Relaxed structures: Ta2VN3

The amount of Ti in Ta2VN3 was varied, by putting it in place of one Ta atom (site 2 of 4) in cells of 36 and 12 atoms. In each cell the atoms and the lattice relaxed.

Ti substituting for Ta (site 2 of 4) in Ta2VN3 (P3), 8.33% Ti, relaxed in PBE:
{"group": "R3", "cell": {"a": 8.886, "c": 17.09}, "sites": [["N", "9b", 0.0705, 0.2035, 0.6674], ["N", "9b", 0.0718, 0.2042, 0.0011], ["N", "9b", 0.0718, 0.2043, 0.3348], ["N", "9b", 0.0806, 0.2081, 0.4993], ["N", "9b", 0.0807, 0.2086, 0.8317], ["N", "9b", 0.0814, 0.209, 0.1656], ["Ta", "3a", 0, 0, 0.0842], ["Ta", "3a", 0, 0, 0.2497], ["Ta", "3a", 0, 0, 0.4193], ["Ta", "3a", 0, 0, 0.7492], ["Ta", "3a", 0, 0, 0.9154], ["Ta", "9b", 0.0005, 0.668, 0.666], ["Ta", "9b", 0.0006, 0.3319, 0.5819], ["Ti", "3a", 0, 0, 0.5825], ["V", "9b", 0.0001, 0.6659, 0.168], ["V", "9b", 0.0005, 0.3336, 0.4173]]}

Ti substituting for Ta (site 2 of 4) in Ta2VN3 (P3), 25% Ti, relaxed in PBE:
12
Lattice="5.112 0 0 -2.556 4.4271 0 0 0 5.6645" pbc="T T T"
Ta 0 0 0.008
Ta 2.556 1.476 1.44
Ti 0 2.951 1.43
V 0 0 2.821
N 1.932 0.012 2.848
N 4.135 1.668 2.848
N 1.6 2.747 2.848
V 2.556 1.476 4.235
Ta 0 2.951 4.231
N 2.011 0.014 5.647
N 4.094 1.735 5.647
N 1.562 2.678 5.647
